Relaxed structures: TiAgAl2

Films of TiAgAl2 with (110) faces were cut to different thicknesses. Each has the bulk's composition, and bare surfaces. The in-plane lattice was held at the bulk's, and all atoms relaxed.

TiAgAl2 (P4/mmm), relaxed in PBEsol:
{"group": "P4/mmm", "cell": {"a": 2.872, "c": 7.683}, "sites": [["Ag", "1a", 0, 0, 0], ["Al", "2h", 0.5, 0.5, 0.2511], ["Ti", "1b", 0, 0, 0.5]]}

TiAgAl2 (P4/mmm), relaxed in r2SCAN+D3(BJ)-ATM:
{"group": "P4/mmm", "cell": {"a": 2.872, "c": 7.715}, "sites": [["Ag", "1a", 0, 0, 0], ["Al", "2h", 0.5, 0.5, 0.2512], ["Ti", "1b", 0, 0, 0.5]]}

The (110) surface of TiAgAl2 (P4/mmm), 4.1 Å film, relaxed in PBEsol:
8
Lattice="7.6834 0 0 0 4.0609 0 0 0 15.0305" pbc="T T F"
Ag 0 2.03 6.288
Al 1.767 0 6.577
Al 5.916 0 6.577
Ti 3.842 2.03 6.628
Ti 3.842 0 8.402
Al 1.767 2.03 8.453
Al 5.916 2.03 8.453
Ag 0 0 8.743

The (110) surface of TiAgAl2 (P4/mmm), 4.1 Å film, relaxed in r2SCAN+D3(BJ)-ATM:
8
Lattice="7.7056 0 0 0 4.0649 0 0 0 15.0305" pbc="T T F"
Ag 0 2.032 6.263
Al 1.769 0 6.587
Al 5.937 0 6.587
Ti 3.853 2.032 6.617
Ti 3.853 0 8.414
Al 1.769 2.032 8.444
Al 5.937 2.032 8.444
Ag 0 0 8.767

The (110) surface of TiAgAl2 (P4/mmm), 6.1 Å film, relaxed in PBEsol:
12
Lattice="7.6834 0 0 0 4.0609 0 0 0 17.0609" pbc="T T F"
Al 1.865 0 6.52
Al 5.818 0 6.52
Ag 0 2.03 6.458
Ti 3.842 2.03 6.577
Ag 0 0 8.53
Ti 3.842 0 8.53
Al 1.893 2.03 8.53
Al 5.791 2.03 8.53
Al 1.865 0 10.541
Al 5.818 0 10.541
Ti 3.842 2.03 10.484
Ag 0 2.03 10.603

The (110) surface of TiAgAl2 (P4/mmm), 6.1 Å film, relaxed in r2SCAN+D3(BJ)-ATM:
12
Lattice="7.7056 0 0 0 4.0649 0 0 0 17.0609" pbc="T T F"
Ag 0 2.032 6.444
Al 1.877 0 6.53
Al 5.829 0 6.53
Ti 3.853 2.032 6.551
Ag 0 0 8.53
Ti 3.853 0 8.53
Al 1.907 2.032 8.53
Al 5.799 2.032 8.53
Al 1.877 0 10.531
Al 5.829 0 10.531
Ti 3.853 2.032 10.51
Ag 0 2.032 10.617

The (110) surface of TiAgAl2 (P4/mmm), 8.1 Å film, relaxed in PBEsol:
16
Lattice="7.6834 0 0 0 4.0609 0 0 0 19.0914" pbc="T T F"
Al 1.847 0 6.506
Al 5.836 0 6.506
Ag 0 2.03 6.464
Ti 3.842 2.03 6.596
Ti 3.842 0 8.517
Al 1.896 2.03 8.506
Al 5.787 2.03 8.506
Ag 0 0 8.561
Ag 0 2.03 10.53
Al 1.896 0 10.585
Al 5.787 0 10.585
Ti 3.842 2.03 10.574
Ti 3.842 0 12.496
Ag 0 0 12.627
Al 1.847 2.03 12.585
Al 5.836 2.03 12.585

The (110) surface of TiAgAl2 (P4/mmm), 8.1 Å film, relaxed in r2SCAN+D3(BJ)-ATM:
16
Lattice="7.7056 0 0 0 4.0649 0 0 0 19.0914" pbc="T T F"
Ag 0 2.032 6.447
Al 1.854 0 6.514
Al 5.852 0 6.514
Ti 3.853 2.032 6.569
Ti 3.853 0 8.517
Al 1.906 2.032 8.505
Al 5.8 2.032 8.505
Ag 0 0 8.561
Ag 0 2.032 10.53
Al 1.906 0 10.586
Al 5.8 0 10.586
Ti 3.853 2.032 10.574
Ti 3.853 0 12.523
Ag 0 0 12.645
Al 1.854 2.032 12.578
Al 5.852 2.032 12.578

The (110) surface of TiAgAl2 (P4/mmm), 10.2 Å film, relaxed in PBEsol:
20
Lattice="7.6834 0 0 0 4.0609 0 0 0 21.1218" pbc="T T F"
Al 1.851 0 6.514
Al 5.832 0 6.514
Ag 0 2.03 6.472
Ti 3.842 2.03 6.582
Ti 3.842 0 8.537
Al 1.902 2.03 8.509
Al 5.781 2.03 8.509
Ag 0 0 8.579
Al 1.923 0 10.561
Al 5.761 0 10.561
Ag 0 2.03 10.561
Ti 3.842 2.03 10.561
Ag 0 0 12.543
Ti 3.842 0 12.585
Al 1.902 2.03 12.613
Al 5.781 2.03 12.613
Ti 3.842 2.03 14.54
Al 1.851 0 14.608
Al 5.832 0 14.608
Ag 0 2.03 14.65

The (110) surface of TiAgAl2 (P4/mmm), 10.2 Å film, relaxed in r2SCAN+D3(BJ)-ATM:
20
Lattice="7.7056 0 0 0 4.0649 0 0 0 21.1218" pbc="T T F"
Al 1.86 0 6.522
Al 5.845 0 6.522
Ag 0 2.032 6.452
Ti 3.853 2.032 6.555
Ti 3.853 0 8.534
Al 1.912 2.032 8.506
Al 5.793 2.032 8.506
Ag 0 0 8.579
Al 1.928 0 10.561
Al 5.777 0 10.561
Ag 0 2.032 10.561
Ti 3.853 2.032 10.561
Ag 0 0 12.543
Ti 3.853 0 12.588
Al 1.912 2.032 12.616
Al 5.793 2.032 12.616
Al 1.86 0 14.6
Al 5.845 0 14.6
Ti 3.853 2.032 14.567
Ag 0 2.032 14.67
